Relaxed structures: U3As4

In U3As4, one As atom in 16 was replaced by Sb or Pb. All runs used one cell of 28 atoms, in which the atoms and the lattice relaxed.

Sb substituting for As in U3As4 (I-43d), 1 in 16, spin-polarized, relaxed in PBEsol:
{"group": "R3", "cell": {"a": 11.863, "c": 14.605}, "sites": [["As", "3a", 0, 0, 0.4207], ["As", "3a", 0, 0, 0.6699], ["As", "3a", 0, 0, 0.9205], ["As", "9b", 0.0512, 0.4455, 0.524], ["As", "9b", 0.0534, 0.4494, 0.0263], ["As", "9b", 0.0552, 0.6063, 0.2752], ["As", "9b", 0.058, 0.7828, 0.1135], ["Sb", "3a", 0, 0, 0.1715], ["U", "9b", 0.1616, 0.7118, 0.9645], ["U", "9b", 0.1621, 0.4525, 0.703], ["U", "9b", 0.1664, 0.7071, 0.458], ["U", "9b", 0.1668, 0.4577, 0.2079]]}

Pb substituting for As in U3As4 (I-43d), 1 in 16, spin-polarized, relaxed in PBEsol:
{"group": "R3", "cell": {"a": 11.856, "c": 14.656}, "sites": [["As", "3a", 0, 0, 0.4213], ["As", "3a", 0, 0, 0.6696], ["As", "3a", 0, 0, 0.9204], ["As", "9b", 0.0497, 0.4447, 0.5224], ["As", "9b", 0.0535, 0.4507, 0.0263], ["As", "9b", 0.056, 0.7853, 0.1157], ["As", "9b", 0.0561, 0.6066, 0.2745], ["Pb", "3a", 0, 0, 0.1721], ["U", "9b", 0.1593, 0.7135, 0.9681], ["U", "9b", 0.1596, 0.45, 0.6997], ["U", "9b", 0.166, 0.7064, 0.4578], ["U", "9b", 0.1667, 0.457, 0.2076]]}
